Relaxed structures: ThFeH6

One point defect at a time was put into ThFeH6: Th vacancy; Fe-on-Th antisite; O interstitial. The perfect cell has 32 atoms. Its lattice was held, and the atoms relaxed.

ThFeH6 (R-3m), relaxed in HSE06 (VASP):
{"group": "R-3m", "cell": {"a": 4.375, "c": 11.014}, "sites": [["Fe", "3b", 0, 0, 0.5], ["H", "18h", 0.0155, 0.5077, 0.9083], ["Th", "3a", 0, 0, 0]]}

A neutral Th vacancy in ThFeH6 (R-3m), 32-atom cell, relaxed in HSE06 (VASP):
31
Lattice="0 5.0514 3.6715 -4.3746 -2.5257 3.6715 4.3746 -2.5257 3.6715" pbc="T T T"
H 1.044 -0.502 2.219
H 0.089 1.152 2.219
Fe -2.472 -1.429 2.283
H 2.775 -1.602 2.81
H 0.002 3.202 2.81
H -1.24 -0.718 2.885
H 1.172 -0.624 4.347
H 0.047 1.324 4.347
H 3.083 -0.554 4.638
H 1.064 2.944 4.638
H -1.075 -0.622 4.662
H 1.892 -2.656 5.059
H -1.352 2.964 5.059
Fe 0.144 0.081 5.289
H -1.058 -2.686 5.494
H -2.854 0.424 5.494
H 1.381 0.795 6.046
H 3.647 0.9 6.024
H 2.605 2.705 6.024
H 0.14 -1.211 6.125
H -0.977 0.725 6.125
Th -2.156 -1.247 6.999
Th 2.207 -1.246 7.119
Th 0.026 2.531 7.119
H 0.833 -3.197 7.285
H -2.351 2.318 7.285
H 0.02 -1.232 7.978
H -1.056 0.631 7.978
H 0.869 0.5 8.542
Fe 0.101 -2.558 8.753
Fe -2.163 1.364 8.753

A neutral Th vacancy in ThFeH6 (R-3m), 32-atom cell, relaxed in PBEsol (VASP):
31
Lattice="0 5.0511 3.5814 -4.3743 -2.5255 3.5814 4.3743 -2.5255 3.5814" pbc="T T T"
H 0.968 -0.456 2.138
H 0.091 1.064 2.138
Fe -2.459 -1.421 2.302
H 2.731 -1.405 2.761
H -1.193 -0.691 2.751
H 0.15 3.065 2.761
H 1.251 -0.651 4.342
H 0.064 1.406 4.342
H 3.139 -0.714 4.471
H -1.013 -0.587 4.45
H 0.953 3.073 4.471
H 1.948 -2.716 4.945
H -1.377 3.042 4.945
Fe 0.158 0.09 5.185
H -1.113 -2.646 5.347
H -2.847 0.356 5.347
H 3.547 0.814 5.755
H 2.48 2.662 5.755
H 1.381 0.795 5.943
H 0.102 -1.248 5.961
H -1.028 0.709 5.961
Th -2.165 -1.252 6.934
Th 2.246 -1.216 6.927
Th 0.071 2.55 6.927
H 0.856 -3.184 7.099
H -2.328 2.331 7.099
H 0.063 -1.257 7.816
H -1.056 0.681 7.816
H 0.885 0.509 8.392
Fe 0.098 -2.618 8.548
Fe -2.217 1.391 8.548

A neutral Th vacancy in ThFeH6 (R-3m), 32-atom cell, relaxed in r2SCAN (VASP):
31
Lattice="0 5.0817 3.6904 -4.4009 -2.5409 3.6904 4.4009 -2.5409 3.6904" pbc="T T T"
H 1.049 -0.499 2.233
H 0.094 1.156 2.233
Fe -2.504 -1.447 2.363
H 2.849 -1.55 2.756
H 0.084 3.239 2.756
H -1.253 -0.725 2.892
H 1.208 -0.623 4.412
H 0.066 1.355 4.412
H -1.002 -0.581 4.616
H 3.142 -0.608 4.633
H 1.046 3.023 4.633
H 1.874 -2.74 5.119
H -1.434 2.991 5.119
Fe 0.169 0.096 5.326
H -1.126 -2.645 5.479
H -2.852 0.345 5.479
H 3.656 0.857 6.007
H 2.572 2.735 6.007
H 0.135 -1.201 6.149
H -0.971 0.715 6.149
H 1.362 0.785 6.143
Th -2.176 -1.258 7.088
Th 2.236 -1.267 7.139
Th 0.022 2.567 7.139
H 0.849 -3.239 7.35
H -2.379 2.352 7.35
H 0.041 -1.289 7.99
H -1.095 0.678 7.99
Fe 0.108 -2.6 8.79
H 0.834 0.48 8.751
Fe -2.196 1.391 8.79

A neutral Fe-on-Th antisite in ThFeH6 (R-3m), 32-atom cell, spin-polarized, relaxed in HSE06 (VASP):
32
Lattice="0 5.0514 3.6715 -4.3746 -2.5257 3.6715 4.3746 -2.5257 3.6715" pbc="T T T"
Fe -0.01 2.578 1.951
Fe 2.286 -1.43 2.157
H -0.917 -0.44 2.505
H -0.024 1.256 2.77
H 1.185 -0.761 3.001
Th -2.185 1.178 3.74
Th -0.044 -2.576 3.794
Th 2.217 1.2 3.81
H 2.36 -2.486 3.952
H 3.528 -0.653 4.525
H -1.177 -0.762 4.729
H -0.017 1.184 4.678
H -0.869 2.982 4.834
H 1.141 -0.74 4.918
H -2.612 -2.774 4.997
H -3.12 -0.634 5.014
Fe 2.336 -3.66 5.328
H 1.264 2.503 5.533
Fe -0.081 -0.052 5.605
H 1.147 -2.838 5.91
H -0.991 -2.916 6.11
H 2.96 0.573 6.102
H -1.278 0.681 6.347
H -0.053 -1.298 6.518
H 1.006 0.61 6.466
H -2.24 2.948 6.539
H -3.42 0.738 6.698
Fe 3.908 1.818 7.193
H -2.633 1.523 8.131
H 1.173 0.604 8.335
H 0.072 -1.192 8.428
H -0.969 0.469 8.629

A neutral Fe-on-Th antisite in ThFeH6 (R-3m), 32-atom cell, spin-polarized, relaxed in PBEsol (VASP):
32
Lattice="0 5.0511 3.5814 -4.3743 -2.5255 3.5814 4.3743 -2.5255 3.5814" pbc="T T T"
Fe 2.352 -1.433 2.05
H -0.945 -0.506 2.567
H -0.066 1.251 2.622
H 1.26 -0.806 2.96
Th 2.159 1.268 3.6
Th -0.063 -2.561 3.747
Th -2.177 1.245 3.656
H 2.347 -2.382 4.122
H 3.532 -0.664 4.396
H -1.254 -0.722 4.628
H -0.019 1.264 4.596
H -0.813 3.058 4.702
H 1.129 -0.679 4.758
H -3.188 -0.603 4.88
H -2.481 -2.652 4.99
Fe 2.351 -3.659 5.202
H 1.214 2.602 5.333
Fe -0.108 -0.034 5.448
Fe 4.306 0.101 5.484
H 1.147 -2.946 5.895
H 2.852 0.574 5.872
H -0.869 -3.037 6.09
H -0.052 -1.379 6.217
H -1.294 0.722 6.159
H 0.974 0.596 6.342
H -2.251 2.869 6.315
H -3.504 0.915 6.491
Fe 3.657 1.871 6.886
H -2.237 1.215 7.732
H 0.007 -1.29 8.022
H 1.149 0.612 8.199
H -0.8 0.297 8.712

A neutral Fe-on-Th antisite in ThFeH6 (R-3m), 32-atom cell, spin-polarized, relaxed in r2SCAN (VASP):
32
Lattice="0 5.0817 3.6904 -4.4009 -2.5409 3.6904 4.4009 -2.5409 3.6904" pbc="T T T"
H -0.95 -0.513 2.629
H -0.063 1.329 2.761
H 1.279 -0.815 3.034
Th 2.211 1.239 3.742
Th -2.182 1.222 3.784
Th -0.008 -2.587 3.855
H 2.409 -2.444 4.324
H 3.586 -0.629 4.538
H -1.187 -0.748 4.743
H -0.002 1.189 4.71
H -0.824 3.057 4.834
H -2.548 -2.781 4.942
H 1.136 -0.706 4.927
H -3.183 -0.56 5.072
Fe -2.003 3.921 5.37
Fe -0.094 -0.059 5.622
H 1.375 2.449 5.612
Fe 4.346 0.118 5.652
Fe 2.34 3.643 5.779
H 1.214 -2.963 6.059
H 2.904 0.571 6.07
H -0.946 -2.999 6.173
H -1.272 0.687 6.349
H -0.053 -1.335 6.483
H -2.169 2.86 6.481
H 0.946 0.565 6.562
H -3.54 0.898 6.69
Fe 3.709 1.865 7.13
H -2.776 1.456 8.162
H 0.045 -1.23 8.38
H 1.22 0.611 8.43
H -0.958 0.469 8.598

A neutral O interstitial in ThFeH6 (R-3m), 32-atom cell, relaxed in HSE06 (VASP):
33
Lattice="0 5.0514 3.6715 -4.3746 -2.5257 3.6715 4.3746 -2.5257 3.6715" pbc="T T T"
Fe 2.2 -1.219 1.988
H -0.979 -0.532 2.576
H 0.033 1.2 2.593
H 1.067 -0.605 2.836
Th -4.354 -2.454 3.746
Th 0.004 -2.454 3.746
Th 2.2 1.277 3.765
H -1.087 3.26 4.524
H 2.2 -2.258 4.677
H 1.148 -0.593 4.68
H 3.251 -0.593 4.68
H -3.188 -0.533 4.662
H -1.162 -0.533 4.662
H -0.073 1.403 4.73
H 1.058 3.228 4.774
H -2.175 -2.307 5.048
Fe 2.2 -3.621 5.394
Fe 0.011 0.039 5.507
H 1.004 -3.058 6.248
H -2.175 1.475 6.153
H -0.008 -1.326 6.264
H 1.171 0.731 6.266
H 3.228 0.731 6.266
H 2.2 2.437 6.348
H -1.042 -3.13 6.507
O -2.175 2.396 6.471
H -3.372 0.531 6.563
H -0.978 0.531 6.563
Th 2.2 -1.21 7.102
H 1.112 0.734 8.196
H 0.097 -1.123 8.401
H -1.033 0.702 8.445
Fe 0.013 -2.486 9.179

A neutral O interstitial in ThFeH6 (R-3m), 32-atom cell, relaxed in PBEsol (VASP):
33
Lattice="0 5.0511 3.5814 -4.3743 -2.5255 3.5814 4.3743 -2.5255 3.5814" pbc="T T T"
Fe 2.199 -1.206 1.924
H -0.961 -0.527 2.497
H 0.028 1.181 2.514
H 1.046 -0.566 2.724
Th -4.344 -2.439 3.629
Th -0.006 -2.439 3.629
Th 2.199 1.283 3.665
H -1.092 3.265 4.382
H 1.138 -0.598 4.533
H 3.261 -0.598 4.533
H 2.199 -2.267 4.564
H -3.148 -0.537 4.618
H -1.202 -0.537 4.618
H -0.087 1.427 4.652
H 1.033 3.21 4.678
H -2.175 -2.291 4.896
Fe 2.199 -3.63 5.266
Fe 0.021 0.042 5.386
H -2.175 1.38 5.948
H 0.985 -3.053 6.079
H -0.003 -1.345 6.096
H 1.219 0.76 6.067
H 3.18 0.76 6.067
H 2.199 2.455 6.202
H -1.021 -3.092 6.305
O -2.175 2.336 6.254
H -3.473 0.522 6.523
H -0.877 0.522 6.523
Th 2.199 -1.215 6.96
H 1.116 0.739 7.964
H 0.111 -1.099 8.233
H -1.009 0.685 8.26
Fe 0.003 -2.484 8.967

A neutral O interstitial in ThFeH6 (R-3m), 32-atom cell, relaxed in r2SCAN (VASP):
33
Lattice="0 5.0817 3.6904 -4.4009 -2.5409 3.6904 4.4009 -2.5409 3.6904" pbc="T T T"
Fe 2.213 -1.227 1.993
H -0.996 -0.543 2.588
H 0.031 1.223 2.605
H 1.09 -0.618 2.845
Th -4.379 -2.466 3.763
Th 0.003 -2.466 3.763
Th 2.213 1.289 3.789
H -1.114 3.294 4.545
H 2.213 -2.295 4.703
H 1.127 -0.583 4.687
H 3.298 -0.583 4.687
H -3.217 -0.53 4.698
H -1.159 -0.53 4.698
H -0.08 1.396 4.769
H 1.082 3.258 4.791
H -2.188 -2.341 5.067
Fe 2.213 -3.638 5.427
Fe 0.012 0.038 5.54
H -2.188 1.483 6.173
H 1.021 -3.084 6.279
H -0.006 -1.318 6.295
H 1.167 0.725 6.3
H 3.258 0.725 6.3
H 2.213 2.471 6.381
H -1.065 -3.158 6.536
O -2.188 2.407 6.494
H -3.41 0.528 6.604
H -0.966 0.528 6.604
Th 2.213 -1.224 7.156
H 1.139 0.754 8.235
H 0.105 -1.145 8.459
H -1.057 0.717 8.481
Fe 0.013 -2.502 9.23
